Relaxed structures: CuBSe2

In CuBSe2, one Cu atom in 8 was replaced by Na, Hf or Ta. All runs used one cell of 32 atoms, in which the atoms and the lattice relaxed.

Na substituting for Cu in CuBSe2 (I-42d), 1 in 8, relaxed in r2SCAN (VASP):
{"group": "I-4", "cell": {"a": 7.609, "c": 19.144}, "sites": [["B", "4e", 0, 0, 0.2523], ["B", "4f", 0, 0.5, 0.5017], ["B", "8g", 0.2458, 0.7461, 0.3761], ["Cu", "2a", 0, 0, 0], ["Cu", "2b", 0, 0, 0.5], ["Cu", "2c", 0, 0.5, 0.25], ["Cu", "8g", 0.2474, 0.7494, 0.1246], ["Na", "2d", 0, 0.5, 0.75], ["Se", "8g", 0.0229, 0.7228, 0.4394], ["Se", "8g", 0.0235, 0.2261, 0.1883], ["Se", "8g", 0.025, 0.727, 0.9366], ["Se", "8g", 0.0269, 0.2127, 0.6823]]}

Na substituting for Cu in CuBSe2 (I-42d), 1 in 8, relaxed in PBEsol (VASP):
{"group": "I-4", "cell": {"a": 7.546, "c": 19.114}, "sites": [["B", "4e", 0, 0, 0.2522], ["B", "4f", 0, 0.5, 0.5018], ["B", "8g", 0.2456, 0.2543, 0.1238], ["Cu", "2a", 0, 0, 0], ["Cu", "2b", 0, 0, 0.5], ["Cu", "2c", 0, 0.5, 0.25], ["Cu", "8g", 0.2475, 0.7496, 0.1245], ["Na", "2d", 0, 0.5, 0.75], ["Se", "8g", 0.0218, 0.7236, 0.4395], ["Se", "8g", 0.0225, 0.2269, 0.1883], ["Se", "8g", 0.0242, 0.7281, 0.9366], ["Se", "8g", 0.0263, 0.2126, 0.6819]]}

Hf substituting for Cu in CuBSe2 (I-42d), 1 in 8, spin-polarized, relaxed in r2SCAN (VASP):
{"group": "I-4", "cell": {"a": 7.564, "c": 19.414}, "sites": [["B", "4e", 0, 0, 0.248], ["B", "4f", 0, 0.5, 0.5024], ["B", "8g", 0.2441, 0.2517, 0.1218], ["Cu", "2a", 0, 0, 0], ["Cu", "2b", 0, 0, 0.5], ["Cu", "2c", 0, 0.5, 0.25], ["Cu", "8g", 0.2453, 0.7495, 0.1255], ["Hf", "2d", 0, 0.5, 0.75], ["Se", "8g", 0.0221, 0.7234, 0.4396], ["Se", "8g", 0.023, 0.7283, 0.9373], ["Se", "8g", 0.0244, 0.2172, 0.6828], ["Se", "8g", 0.0259, 0.2269, 0.1877]]}

Hf substituting for Cu in CuBSe2 (I-42d), 1 in 8, spin-polarized, relaxed in PBEsol (VASP):
{"group": "I-4", "cell": {"a": 7.505, "c": 19.335}, "sites": [["B", "4e", 0, 0, 0.2475], ["B", "4f", 0, 0.5, 0.5025], ["B", "8g", 0.2433, 0.2521, 0.1216], ["Cu", "2a", 0, 0, 0], ["Cu", "2b", 0, 0, 0.5], ["Cu", "2c", 0, 0.5, 0.25], ["Cu", "8g", 0.2469, 0.7502, 0.1261], ["Hf", "2d", 0, 0.5, 0.75], ["Se", "8g", 0.0205, 0.724, 0.4396], ["Se", "8g", 0.0219, 0.729, 0.9371], ["Se", "8g", 0.0249, 0.2279, 0.1877], ["Se", "8g", 0.0253, 0.2159, 0.6828]]}

Ta substituting for Cu in CuBSe2 (I-42d), 1 in 8, relaxed in r2SCAN (VASP):
{"group": "I-4", "cell": {"a": 7.511, "c": 19.553}, "sites": [["B", "4e", 0, 0, 0.2473], ["B", "4f", 0, 0.5, 0.5021], ["B", "8g", 0.2446, 0.253, 0.1217], ["Cu", "2a", 0, 0, 0], ["Cu", "2b", 0, 0, 0.5], ["Cu", "2c", 0, 0.5, 0.25], ["Cu", "8g", 0.2482, 0.7498, 0.1256], ["Se", "8g", 0.0213, 0.7242, 0.4392], ["Se", "8g", 0.0232, 0.7285, 0.9374], ["Se", "8g", 0.0243, 0.2224, 0.6851], ["Se", "8g", 0.0249, 0.2276, 0.1873], ["Ta", "2d", 0, 0.5, 0.75]]}

Ta substituting for Cu in CuBSe2 (I-42d), 1 in 8, relaxed in PBEsol (VASP):
{"group": "I-4", "cell": {"a": 7.452, "c": 19.48}, "sites": [["B", "4e", 0, 0, 0.2471], ["B", "4f", 0, 0.5, 0.5023], ["B", "8g", 0.2442, 0.2534, 0.1216], ["Cu", "2a", 0, 0, 0], ["Cu", "2b", 0, 0, 0.5], ["Cu", "2c", 0, 0.5, 0.25], ["Cu", "8g", 0.249, 0.7507, 0.1263], ["Se", "8g", 0.0196, 0.7248, 0.4392], ["Se", "8g", 0.0224, 0.7293, 0.9372], ["Se", "8g", 0.0246, 0.2285, 0.1874], ["Se", "8g", 0.025, 0.2219, 0.6852], ["Ta", "2d", 0, 0.5, 0.75]]}
